Relaxed structures: Mg2Ti3O8

One point defect at a time was put into Mg2Ti3O8: O vacancy (next to 1 Mg and 3 Ti); Mg vacancy (6-fold site); Mg vacancy (4-fold site). The perfect cell has 26 atoms. Its lattice was held, and the atoms relaxed.

A neutral O vacancy (next to 1 Mg and 3 Ti) in Mg2Ti3O8 (P63mc), 26-atom cell, relaxed in PBEsol (Quantum ESPRESSO):
{"group": "P3m1", "cell": {"a": 5.903, "c": 9.355}, "sites": [["Mg", "1b", "1/3", "2/3", 0.523], ["Mg", "1b", "1/3", "2/3", 0.9151], ["Mg", "1c", "2/3", "1/3", 0.0251], ["Mg", "1c", "2/3", "1/3", 0.4322], ["O", "1a", 0, 0, 0.3518], ["O", "1a", 0, 0, 0.8554], ["O", "1b", "1/3", "2/3", 0.1301], ["O", "3d", 0.0357, 0.5178, 0.3662], ["O", "3d", 0.163, 0.326, 0.6442], ["O", "3d", 0.3246, 0.1623, 0.1438], ["O", "3d", 0.5201, 0.0403, 0.8626], ["Ti", "3d", 0.1627, 0.3254, 0.2443], ["Ti", "3d", 0.3208, 0.1604, 0.7466]]}

A neutral Mg vacancy (6-fold site) in Mg2Ti3O8 (P63mc), 26-atom cell, spin-polarized, relaxed in PBEsol (Quantum ESPRESSO):
{"group": "P3m1", "cell": {"a": 5.903, "c": 9.355}, "sites": [["Mg", "1a", 0, 0, 0.0243], ["Mg", "1a", 0, 0, 0.4309], ["Mg", "1c", "2/3", "1/3", 0.9167], ["O", "1a", 0, 0, 0.6384], ["O", "1b", "1/3", "2/3", 0.3507], ["O", "1b", "1/3", "2/3", 0.8622], ["O", "1c", "2/3", "1/3", 0.1306], ["O", "3d", 0.0208, 0.5104, 0.6502], ["O", "3d", 0.1726, 0.3453, 0.1396], ["O", "3d", 0.2972, 0.1486, 0.8697], ["O", "3d", 0.3554, 0.1777, 0.3505], ["Ti", "3d", 0.004, 0.502, 0.2459], ["Ti", "3d", 0.1718, 0.3437, 0.7473]]}

A neutral Mg vacancy (4-fold site) in Mg2Ti3O8 (P63mc), 26-atom cell, spin-polarized, relaxed in PBEsol (Quantum ESPRESSO):
{"group": "P3m1", "cell": {"a": 5.903, "c": 9.355}, "sites": [["Mg", "1b", "1/3", "2/3", 0.5191], ["Mg", "1c", "2/3", "1/3", 0.0431], ["Mg", "1c", "2/3", "1/3", 0.4099], ["O", "1a", 0, 0, 0.354], ["O", "1a", 0, 0, 0.845], ["O", "1b", "1/3", "2/3", 0.1419], ["O", "1c", "2/3", "1/3", 0.6244], ["O", "3d", 0.0375, 0.5188, 0.3701], ["O", "3d", 0.1679, 0.3358, 0.6467], ["O", "3d", 0.3276, 0.1638, 0.1485], ["O", "3d", 0.5362, 0.0723, 0.8645], ["Ti", "3d", 0.1648, 0.3295, 0.2441], ["Ti", "3d", 0.3233, 0.1617, 0.737]]}
